Crystal record: BaCa2Mg9 (R-3m)

The starting structure is a calculated one from the Alexandria database (agm005930309).

Method
Our DFT code relaxed the cell in PBEsol, with our DFT code's soft PAW datasets, plane waves to 420 eV, Gaussian smearing of 0.1 eV. That geometry also served for r2SCAN (VASP) and TASK (VASP). A copy was also relaxed with the machine-learned potential MACE-MPA-0.

Computing times, on virtual CPUs of a shared AMD EPYC server
Method | k-points | One run
PBEsol (our DFT code) | 6×6×6 | 44 s on 1 CPU
r2SCAN (VASP) | 6×6×6 | not given
OFR2 (VASP) | 6×6×6 | not given
TASK (VASP) | 6×6×6 | not given
MACE-MPA-0 | n/a | under 1 s on 1 CPU
One run is the wall time to compute the 12-atom cell from scratch, at fixed geometry with those k-points, plus any analysis of its bands, orbitals and charges, which differs between methods.

TASK is a meta-GGA for band gaps, whose exchange depends strongly on the kinetic energy density, with LDA correlation. The density of states is a broadened average over interpolated bands, and can be 20% or more from the value at the Fermi level itself.

Properties
Property | Method and value
Formation energy (eV/atom) | PBEsol gives −0.096, MACE-MPA-0 gives −0.085
Bulk modulus (GPa) | PBEsol gives 30, MACE-MPA-0 gives 27
Density of states within 0.4 eV of E_F (states/eV per atom) | PBEsol gives 0.65, r2SCAN gives 0.58, TASK gives 0.50
Shear modulus (GPa) | PBEsol gives 18, MACE-MPA-0 gives 17

Stability
At 0 K, PBEsol finds no imaginary vibration at the zone centre.

Structure
The crystal is trigonal (R-3m). Its primitive cell in POSCAR format:
BaCa2Mg9
1.0
3.1274 5.4169 0
-3.1274 5.4169 0
0 -3.6113 9.9214
Mg Ca Ba
9 2 1
Direct
0.5 0.5 0.5
0.3338 0.3338 0.0015
0.6662 0.6662 0.9985
0.4134 0.9193 0.746
0.5866 0.0807 0.254
0.4134 0.4134 0.746
0.5866 0.5866 0.254
0.9193 0.4134 0.746
0.0807 0.5866 0.254
0.1446 0.1446 0.4338
0.8554 0.8554 0.5662
0 0 0